Relaxed structures: NiAl4

One point defect at a time was put into NiAl4: Al vacancy (3-fold site); Ni vacancy; Al interstitial. The perfect cell has 35 atoms. Its lattice was held, and the atoms relaxed.

A neutral Al vacancy (3-fold site) in NiAl4 (R-3m), 35-atom cell, relaxed in PBE (VASP):
{"group": "R3", "cell": {"a": 7.507, "c": 32.155}, "sites": [["Al", "3a", 0, 0, 0.3453], ["Al", "3a", 0, 0, 0.7524], ["Al", "3a", 0, 0, 0.9397], ["Al", "9b", 0.0459, 0.2371, 0.0119], ["Al", "9b", 0.0461, 0.2339, 0.6067], ["Al", "9b", 0.0471, 0.2372, 0.4185], ["Al", "9b", 0.0544, 0.2453, 0.2006], ["Al", "9b", 0.1414, 0.7204, 0.5341], ["Al", "9b", 0.1422, 0.7144, 0.346], ["Al", "9b", 0.1424, 0.7142, 0.9398], ["Al", "9b", 0.1438, 0.7153, 0.7521], ["Ni", "3a", 0, 0, 0.1434], ["Ni", "9b", 0.0443, 0.2379, 0.8101], ["Ni", "9b", 0.1394, 0.7141, 0.142]]}

A neutral Ni vacancy in NiAl4 (R-3m), 35-atom cell, relaxed in PBE (VASP):
{"group": "R-3", "cell": {"a": 7.507, "c": 32.155}, "sites": [["Al", "6c", 0, 0, 0.2031], ["Al", "6c", 0, 0, 0.3923], ["Al", "18f", 0.0446, 0.2375, 0.2755], ["Al", "18f", 0.0456, 0.2388, 0.4639], ["Al", "18f", 0.0464, 0.233, 0.0549], ["Al", "18f", 0.0475, 0.2371, 0.8694], ["Ni", "18f", 0.0404, 0.2297, 0.6664]]}

A neutral Al interstitial in NiAl4 (R-3m), 35-atom cell, relaxed in PBE (VASP):
36
Lattice="-1.4186 -7.3713 0 5.6744 -4.9142 0 1.4186 -4.0952 10.7182" pbc="T T T"
Ni 1.537 -3.975 0.379
Al 2.974 -8.132 0.683
Al 4.071 -10.68 1.78
Al 4.51 -5.907 1.808
Al 1.738 -5.702 1.924
Al -0.104 -3.463 1.922
Al 1.456 -10.394 2.004
Al 0.148 -7.85 1.999
Al 2.87 -11.5 4.092
Al 4.195 -9.07 4.075
Al 2.939 -6.616 4.091
Al 5.733 -6.597 4.104
Al 1.449 -8.947 4.182
Al 0.068 -6.469 4.156
Al 1.46 -4.089 4.178
Al 4.322 -12.292 6.317
Al 5.651 -9.846 6.342
Al 4.275 -7.476 6.316
Al 2.899 -4.945 6.309
Al 2.84 -9.869 6.406
Al 0.006 -9.838 6.382
Al 1.477 -7.402 6.384
Al 2.992 -13.257 8.408
Al 1.47 -5.706 8.457
Al 1.339 -10.671 8.618
Al 5.652 -8.371 8.628
Al 5.639 -13.09 8.658
Al 4.203 -10.805 8.671
Al 2.794 -8.321 8.804
Ni 3.922 -14.386 10.519
Ni 6.438 -11.487 10.496
Ni 0.054 -11.478 10.594
Ni 2.56 -10.93 10.633
Ni 4.685 -9.596 10.575
Ni 0.859 -9.076 10.559
Al 3.127 -5.853 10.553
